Relaxed structures: Pt3CuAl8

In Pt3CuAl8, one Al atom in 16 (next to 4 Pt) was replaced by Ga, Sn or Pb. All runs used one cell of 24 atoms, in which the atoms and the lattice relaxed.

Pt3CuAl8 (Cmmm), relaxed in PBEsol (GPAW):
{"group": "Cmmm", "cell": {"a": 8.306, "b": 11.743, "c": 4.142}, "sites": [["Al", "4j", 0, 0.122, 0.5], ["Al", "4j", 0, 0.3741, 0.5], ["Al", "8p", 0.2461, 0.1233, 0], ["Cu", "2a", 0, 0, 0], ["Pt", "2b", 0, 0.5, 0], ["Pt", "4f", 0.25, 0.25, 0.5]]}

Ga substituting for Al (next to 4 Pt) in Pt3CuAl8 (Cmmm), 1 in 16, relaxed in PBEsol (GPAW):
24
Lattice="4.1528 -5.8736 4.144 4.1528 5.8736 4.144 -4.1528 -5.8736 4.144" pbc="T T T"
Cu 0 0 0
Al 0 -1.434 2.072
Al -2.108 -4.424 4.144
Al 2.108 -4.424 4.144
Al 2.043 -1.449 4.146
Cu 0 0 4.144
Al 2.044 1.449 4.144
Pt 4.153 0.008 4.155
Ga 0 -7.351 6.216
Al 0 -4.392 6.216
Al 4.153 -4.441 6.216
Pt 2.078 -2.938 6.216
Pt 6.228 -2.938 6.216
Al 4.153 -1.478 6.216
Al 0 -1.434 6.216
Al 4.153 1.479 6.216
Pt 2.087 2.929 6.216
Pt 6.218 2.929 6.216
Al 2.11 -7.323 8.29
Al 2.108 -4.424 8.288
Al 2.043 -1.449 8.287
Al 6.263 -1.449 8.287
Pt 4.153 0.008 8.277
Al 4.153 -4.443 10.36

Sn substituting for Al (next to 4 Pt) in Pt3CuAl8 (Cmmm), 1 in 16, relaxed in PBEsol (GPAW):
24
Lattice="4.1743 -5.9033 4.1758 4.1743 5.9033 4.1758 -4.1743 -5.9033 4.1758" pbc="T T T"
Al 0 -1.438 2.088
Cu 4.174 -5.9 4.18
Al -2.114 -4.442 4.176
Al 2.114 -4.442 4.176
Al 2.028 -1.459 4.206
Pt 4.174 0.035 4.224
Al 2.06 1.461 4.176
Sn 0 -7.383 6.264
Al 4.174 -4.466 6.264
Al 0 -4.38 6.264
Pt 2.094 -2.957 6.264
Pt 6.254 -2.957 6.264
Al 4.174 -1.478 6.264
Al 0 -1.445 6.264
Al 4.174 1.477 6.264
Pt 2.138 2.917 6.264
Pt 6.211 2.917 6.264
Cu 4.174 -5.9 8.347
Al 2.028 -1.459 8.321
Al 6.32 -1.459 8.321
Pt 4.174 0.035 8.303
Al 2.146 -7.362 8.382
Al 2.114 -4.442 8.351
Al 4.174 -4.509 10.439

Pb substituting for Al (next to 4 Pt) in Pt3CuAl8 (Cmmm), 1 in 16, relaxed in PBEsol (GPAW):
24
Lattice="4.1883 -5.9217 4.188 4.1883 5.9217 4.188 -4.1883 -5.9217 4.188" pbc="T T T"
Al 0 -1.436 2.094
Cu 4.188 -5.918 4.193
Al -2.126 -4.455 4.194
Al 2.126 -4.455 4.194
Al 2.021 -1.462 4.233
Al 2.062 1.466 4.183
Pt 4.188 0.06 4.269
Pb 0 -7.409 6.282
Al 4.188 -4.477 6.282
Al 0 -4.374 6.282
Pt 2.104 -2.968 6.282
Pt 6.273 -2.968 6.282
Al 0 -1.454 6.282
Al 4.188 -1.49 6.282
Al 4.188 1.481 6.282
Pt 2.179 2.903 6.282
Pt 6.197 2.903 6.282
Al 2.021 -1.462 8.331
Al 6.355 -1.462 8.331
Pt 4.188 0.06 8.295
Al 2.167 -7.384 8.421
Cu 4.188 -5.918 8.371
Al 2.126 -4.455 8.371
Al 4.188 -4.543 10.47
